Relaxed structures: Hg2ZnTe3

In Hg2ZnTe3, every Te atom was replaced by S or Se. Each began in the structure of Hg2ZnTe3, and the atoms and the lattice relaxed within its symmetry.

Hg2ZnTe3 (P3m1), relaxed in LDA (GPAW):
{"group": "P3m1", "cell": {"a": 4.435, "c": 10.901}, "sites": [["Hg", "1b", "1/3", "2/3", 0.9905], ["Hg", "1c", "2/3", "1/3", 0.3379], ["Te", "1a", 0, 0, 0.4314], ["Te", "1b", "1/3", "2/3", 0.7363], ["Te", "1c", "2/3", "1/3", 0.085], ["Zn", "1a", 0, 0, 0.6689]]}

Hg2ZnS3 (P3m1), relaxed in r2SCAN (VASP):
{"group": "P3m1", "cell": {"a": 4.046, "c": 10.08}, "sites": [["Hg", "1b", "1/3", "2/3", 0.9854], ["Hg", "1c", "2/3", "1/3", 0.3379], ["S", "1a", 0, 0, 0.438], ["S", "1b", "1/3", "2/3", 0.7335], ["S", "1c", "2/3", "1/3", 0.0876], ["Zn", "1a", 0, 0, 0.6676]]}

Hg2ZnS3 (P3m1), relaxed in PBEsol (VASP):
{"group": "P3m1", "cell": {"a": 4.022, "c": 9.984}, "sites": [["Hg", "1b", "1/3", "2/3", 0.9861], ["Hg", "1c", "2/3", "1/3", 0.3382], ["S", "1a", 0, 0, 0.437], ["S", "1b", "1/3", "2/3", 0.7333], ["S", "1c", "2/3", "1/3", 0.0871], ["Zn", "1a", 0, 0, 0.6683]]}

Hg2ZnS3 (P3m1), relaxed in LDA (GPAW):
{"group": "P3m1", "cell": {"a": 3.969, "c": 9.887}, "sites": [["Hg", "1b", "1/3", "2/3", 0.9851], ["Hg", "1c", "2/3", "1/3", 0.338], ["S", "1a", 0, 0, 0.4383], ["S", "1b", "1/3", "2/3", 0.7327], ["S", "1c", "2/3", "1/3", 0.0875], ["Zn", "1a", 0, 0, 0.6685]]}

Hg2ZnSe3 (P3m1), relaxed in LDA (GPAW):
{"group": "P3m1", "cell": {"a": 4.159, "c": 10.295}, "sites": [["Hg", "1b", "1/3", "2/3", 0.987], ["Hg", "1c", "2/3", "1/3", 0.3383], ["Se", "1a", 0, 0, 0.4358], ["Se", "1b", "1/3", "2/3", 0.7334], ["Se", "1c", "2/3", "1/3", 0.0864], ["Zn", "1a", 0, 0, 0.6691]]}
